Relaxed structures: CoNbO2S2

In CoNbO2S2 at 8 GPa, every Co atom was replaced by Fe or Ni. Each began in the structure of CoNbO2S2, and the atoms and the lattice relaxed at 8 GPa within its symmetry.

FeNbO2S2 (Pm), at 8 GPa, spin-polarized, relaxed in PBEsol (VASP):
{"group": "Pm", "cell": {"a": 4.738, "b": 3.317, "c": 4.771, "beta": 91.81}, "sites": [["Fe", "1a", 0.03, 0, 0.9938], ["Nb", "1b", 0.3672, 0.5, 0.4767], ["O", "1a", 0.3479, 0, 0.255], ["O", "1b", 0.1964, 0.5, 0.8216], ["S", "1a", 0.6905, 0, 0.7074], ["S", "1b", 0.8681, 0.5, 0.2455]]}

NiNbO2S2 (Pm), at 8 GPa, relaxed in PBEsol (VASP):
{"group": "Pm", "cell": {"a": 4.794, "b": 3.344, "c": 4.809, "beta": 92.08}, "sites": [["Nb", "1b", 0.4807, 0.5, 0.3695], ["Ni", "1a", 0.0028, 0, 0.0196], ["O", "1a", 0.2714, 0, 0.3318], ["O", "1b", 0.8185, 0.5, 0.2086], ["S", "1a", 0.68, 0, 0.7123], ["S", "1b", 0.2465, 0.5, 0.8583]]}
